Relaxed structures: GaAl3B2N6

In GaAl3B2N6, every Ga atom was replaced by Y or In. Each began in the structure of GaAl3B2N6, and the atoms and the lattice relaxed within its symmetry.

InAl3B2N6 (P3m1), held on the lattice of GaAl3B2N6, relaxed in PBE (VASP):
{"group": "P3m1", "cell": {"a": 2.984, "c": 14.513}, "sites": [["Al", "1c", "2/3", "1/3", 0.192], ["Al", "1c", "2/3", "1/3", 0.499], ["Al", "1c", "2/3", "1/3", 0.8057], ["B", "1b", "1/3", "2/3", 0.3541], ["B", "1b", "1/3", "2/3", 0.6612], ["In", "1b", "1/3", "2/3", 0.0037], ["N", "1b", "1/3", "2/3", 0.1485], ["N", "1b", "1/3", "2/3", 0.4564], ["N", "1b", "1/3", "2/3", 0.7634], ["N", "1c", "2/3", "1/3", 0.3196], ["N", "1c", "2/3", "1/3", 0.6264], ["N", "1c", "2/3", "1/3", 0.9301]]}
